Relaxed structures: CdS

In CdS, one S atom in 16 was replaced by Te or I. All runs used one cell of 32 atoms, in which the atoms and the lattice relaxed.

CdS (F-43m), relaxed in BEEF-vdW (VASP):
{"group": "F-43m", "cell": {"a": 5.971}, "sites": [["Cd", "4a", 0, 0, 0], ["S", "4d", 0.25, 0.25, 0.75]]}

Te substituting for S in CdS (F-43m), 1 in 16, relaxed in r2SCAN (our DFT code):
{"group": "I-43m", "cell": {"a": 11.837}, "sites": [["Cd", "8c", 0.1357, 0.1357, 0.1357], ["Cd", "24g", 0.123, 0.123, 0.6261], ["S", "6b", 0, 0, 0.5], ["S", "24g", 0.0002, 0.2535, 0.7465], ["Te", "2a", 0, 0, 0]]}

Te substituting for S in CdS (F-43m), 1 in 16, relaxed in PBEsol (GPAW):
{"group": "I-43m", "cell": {"a": 11.712}, "sites": [["Cd", "8c", 0.1354, 0.1354, 0.1354], ["Cd", "24g", 0.123, 0.123, 0.6261], ["S", "6b", 0, 0, 0.5], ["S", "24g", 0.0002, 0.2534, 0.7466], ["Te", "2a", 0, 0, 0]]}

Te substituting for S in CdS (F-43m), 1 in 16, relaxed in BEEF-vdW (VASP):
{"group": "I-43m", "cell": {"a": 12.027}, "sites": [["Cd", "8c", 0.1354, 0.1354, 0.1354], ["Cd", "24g", 0.1231, 0.1231, 0.6258], ["S", "6b", 0, 0, 0.5], ["S", "24g", 0.0002, 0.2534, 0.7466], ["Te", "2a", 0, 0, 0]]}

I substituting for S in CdS (F-43m), 1 in 16, relaxed in r2SCAN (our DFT code):
{"group": "I-43m", "cell": {"a": 11.894}, "sites": [["Cd", "8c", 0.1458, 0.1458, 0.1458], ["Cd", "24g", 0.123, 0.123, 0.6243], ["I", "2a", 0, 0, 0], ["S", "6b", 0, 0, 0.5], ["S", "24g", 0.0018, 0.253, 0.747]]}

I substituting for S in CdS (F-43m), 1 in 16, relaxed in PBEsol (GPAW):
{"group": "I-43m", "cell": {"a": 11.768}, "sites": [["Cd", "8c", 0.1451, 0.1451, 0.1451], ["Cd", "24g", 0.1231, 0.1231, 0.6243], ["I", "2a", 0, 0, 0], ["S", "6b", 0, 0, 0.5], ["S", "24g", 0.002, 0.253, 0.747]]}

I substituting for S in CdS (F-43m), 1 in 16, relaxed in BEEF-vdW (VASP):
{"group": "I-43m", "cell": {"a": 12.09}, "sites": [["Cd", "8c", 0.1455, 0.1455, 0.1455], ["Cd", "24g", 0.1228, 0.1228, 0.6244], ["I", "2a", 0, 0, 0], ["S", "6b", 0, 0, 0.5], ["S", "24g", 0.0014, 0.253, 0.747]]}
